Relaxed structures: FeSb2O6

Films of FeSb2O6 with (100) faces were cut to different thicknesses. Each has the bulk's composition, and bare surfaces. The in-plane lattice was held at the bulk's, and all atoms relaxed.

The (100) surface of FeSb2O6 (P42/mnm), 4.7 Å film, spin-polarized, relaxed in r2SCAN:
18
Lattice="4.6867 0 0 0 9.4144 0 0 0 17.1775" pbc="T T F"
O 3.874 1.563 6.473
O 3.818 4.707 6.458
O 3.874 7.851 6.473
Fe 4.462 0 7.371
Sb 4.544 3.113 7.418
Sb 4.544 6.301 7.418
O 1.011 1.572 8.218
O 0.983 4.707 8.193
O 1.011 7.842 8.218
O 3.326 0 8.984
O 3.354 3.135 8.96
O 3.354 6.279 8.96
Sb 2.201 1.594 9.759
Fe 2.119 4.707 9.807
Sb 2.201 7.821 9.759
O 1.474 0 10.72
O 1.531 3.144 10.704
O 1.531 6.271 10.704

The (100) surface of FeSb2O6 (P42/mnm), 4.7 Å film, spin-polarized, relaxed in PBEsol:
18
Lattice="4.6972 0 0 0 9.4475 0 0 0 17.1775" pbc="T T F"
O 3.841 4.724 6.422
O 3.882 1.525 6.488
O 3.882 7.923 6.488
Fe 4.461 0 7.395
Sb 4.547 3.122 7.415
Sb 4.547 6.325 7.415
O 1.01 1.558 8.208
O 1.001 4.724 8.188
O 1.01 7.89 8.208
O 3.35 0 8.989
O 3.359 3.166 8.969
O 3.359 6.282 8.969
Sb 2.199 1.602 9.762
Fe 2.112 4.724 9.782
Sb 2.199 7.846 9.762
O 1.534 3.199 10.69
O 1.534 6.249 10.69
O 1.493 0 10.755

The (100) surface of FeSb2O6 (P42/mnm), 7.0 Å film, spin-polarized, relaxed in r2SCAN:
27
Lattice="4.6867 0 0 0 9.4144 0 0 0 19.5259" pbc="T T F"
O 3.997 1.554 6.447
O 3.997 7.86 6.447
O 3.856 4.707 6.495
Fe 4.573 0 7.368
Sb 4.627 3.109 7.418
Sb 4.627 6.305 7.418
O 1.002 4.707 8.244
O 1.046 1.561 8.285
O 1.046 7.853 8.285
O 3.29 0 8.896
O 3.319 3.079 8.894
O 3.319 6.335 8.894
Sb 2.343 1.562 9.763
Fe 2.343 4.707 9.763
Sb 2.343 7.852 9.763
O 1.396 0 10.63
O 1.367 3.079 10.632
O 1.367 6.335 10.632
O 3.64 1.561 11.241
O 3.64 7.853 11.241
O 3.685 4.707 11.282
Sb 0.06 3.109 12.108
Sb 0.06 6.305 12.108
Fe 0.113 0 12.158
O 0.831 4.707 13.031
O 0.69 1.554 13.079
O 0.69 7.86 13.079

The (100) surface of FeSb2O6 (P42/mnm), 7.0 Å film, spin-polarized, relaxed in PBEsol:
27
Lattice="4.6972 0 0 0 9.4475 0 0 0 19.5259" pbc="T T F"
O 4.017 1.527 6.454
O 3.906 4.724 6.46
O 4.017 7.92 6.454
Fe 4.58 0 7.373
Sb 4.648 3.118 7.42
Sb 4.648 6.33 7.42
O 1.05 1.547 8.275
O 1.038 4.724 8.263
O 1.05 7.901 8.275
O 3.311 0 8.888
O 3.318 3.121 8.9
O 3.318 6.327 8.9
Sb 2.349 1.566 9.763
Fe 2.349 4.724 9.763
Sb 2.349 7.881 9.763
O 1.386 0 10.638
O 1.379 3.121 10.626
O 1.379 6.327 10.626
O 3.647 1.547 11.251
O 3.659 4.724 11.263
O 3.647 7.901 11.251
Sb 0.05 3.118 12.106
Sb 0.05 6.33 12.106
Fe 0.117 0 12.153
O 0.68 1.527 13.072
O 0.791 4.724 13.065
O 0.68 7.92 13.072

The (100) surface of FeSb2O6 (P42/mnm), 9.4 Å film, spin-polarized, relaxed in r2SCAN:
36
Lattice="4.6867 0 0 0 9.4144 0 0 0 21.8743" pbc="T T F"
O 3.955 1.538 6.457
O 3.812 4.707 6.492
O 3.955 7.876 6.457
Fe 4.539 0 7.388
Sb 4.582 3.106 7.413
Sb 4.582 6.309 7.413
O 0.949 4.707 8.249
O 0.995 1.551 8.311
O 0.995 7.863 8.311
O 3.269 0 8.932
O 3.264 3.075 8.881
O 3.264 6.34 8.881
Fe 2.277 4.707 9.748
Sb 2.306 1.567 9.774
Sb 2.306 7.847 9.774
O 1.431 0 10.688
O 1.364 3.087 10.669
O 1.364 6.327 10.669
O 3.707 1.62 11.206
O 3.775 4.707 11.187
O 3.707 7.794 11.206
Fe 4.62 0 12.127
Sb 4.649 3.14 12.1
Sb 4.649 6.274 12.1
O 0.926 4.707 12.942
O 0.921 1.632 12.993
O 0.921 7.782 12.993
O 3.292 0 13.626
O 3.339 3.156 13.563
O 3.339 6.258 13.563
Sb 2.239 1.602 14.461
Fe 2.196 4.707 14.486
Sb 2.239 7.813 14.461
O 1.469 0 15.382
O 1.611 3.169 15.418
O 1.611 6.246 15.418

The (100) surface of FeSb2O6 (P42/mnm), 9.4 Å film, spin-polarized, relaxed in PBEsol:
36
Lattice="4.6972 0 0 0 9.4475 0 0 0 21.8743" pbc="T T F"
O 3.968 1.51 6.461
O 3.848 4.724 6.459
O 3.968 7.937 6.461
Fe 4.541 0 7.391
Sb 4.592 3.113 7.411
Sb 4.592 6.334 7.411
O 0.99 1.537 8.298
O 0.979 4.724 8.257
O 0.99 7.911 8.298
O 3.282 0 8.924
O 3.259 3.116 8.889
O 3.259 6.331 8.889
Fe 2.267 4.724 9.742
Sb 2.304 1.57 9.773
Sb 2.304 7.878 9.773
O 1.417 0 10.707
O 1.381 3.132 10.66
O 1.381 6.316 10.66
O 3.729 1.592 11.214
O 3.765 4.724 11.167
O 3.729 7.856 11.214
Fe 4.616 0 12.132
Sb 4.652 3.154 12.101
Sb 4.652 6.293 12.101
O 0.911 1.607 12.986
O 0.933 4.724 12.95
O 0.911 7.84 12.986
O 3.328 0 13.617
O 3.339 3.187 13.576
O 3.339 6.26 13.576
Sb 2.244 1.61 14.463
Fe 2.192 4.724 14.483
Sb 2.244 7.837 14.463
O 1.499 0 15.415
O 1.619 3.214 15.414
O 1.619 6.234 15.414
